Computed properties of Na2Li2TiS2O2 (C2/m)

Na2Li2TiS2O2 was modelled from Na2Li2ZrO4 (C2/m) by replacing 50% of the O by S in an ordered pattern, then replacing Zr by Ti.

We optimised the atoms and lattice with plane-wave HSE06 in VASP, keeping the symmetry. For comparison we relaxed it with r2SCAN (VASP) and the machine-learned potential MACE-MPA-0.

Computing times, on virtual CPUs of a shared Intel Xeon server
Method | k-points | One run
HSE06 (VASP) | 4×4×4 | 16 min on 16 CPUs
r2SCAN (VASP) | 8×8×8 | 3.5 min on 4 CPUs
SCAN (VASP) | 8×8×8 | 9.4 min on 2 CPUs
TASK (VASP) | 8×8×8 | 34 min on 2 CPUs
MACE-MPA-0 | n/a | under 1 s on 1 CPU
One run is the wall time to compute the 9-atom cell from scratch, at fixed geometry with those k-points, plus any analysis of its bands, orbitals and charges, which differs between methods. Semilocal runs correct the energies, forces and stresses of HSE06 (VASP) for a coarse k-mesh, and a single run's time leaves them out.

A machine-learned potential finds that this structure, once disturbed, distorts and gains at least 140 meV per atom. The formation energy's elemental references include the S8 molecule. The HSE06 k-mesh is coarse, which can put its gap about 0.1 eV off.

The crystal is monoclinic (C2/m). Its primitive cell in extended XYZ format, in Å:
9
Lattice="0 -3.2446 0 -5.8311 1.6223 0.7999 0.1276 1.6223 -6.5734" pbc="T T T"
Li -5.5 0 -1.521
Li -0.204 0 -4.253
S -4.494 0 -3.666
S -1.209 0 -2.108
O -0.993 0 -5.93
O -4.711 0 0.157
Na -3.057 -1.622 -1.021
Na -2.647 1.622 -4.752
Ti 0 0 0

Na has 3 O at 2.55 to 2.60 and 2 S at 2.69 Å; Li has 1 O at 1.85 and 3 S at 2.25 to 2.37 Å; Ti has 4 O at 2.07 and 2 S at 2.43 Å.

Property | HSE06 | r2SCAN | MACE-MPA-0
Band gap (eV) | 1.11 | 0.38 | n/a
Formation energy (eV/atom) | −1.736 | −1.868 | −1.673
Volume per atom (Å³) | 13.78 | 13.78 | 14.21
Harmonic-mean electron mass (m_e) | n/a | 2.259 | n/a
Harmonic-mean hole mass (m_e) | n/a | 0.57 | n/a

In HSE06 the gap is indirect; the valence edge is mainly S p. PBEsol in the program VASP disagrees on the band gap, giving 0.07 eV.

At 0 K, MACE-MPA-0 finds it unstable, with imaginary vibration at the zone centre (down to 281i cm⁻¹).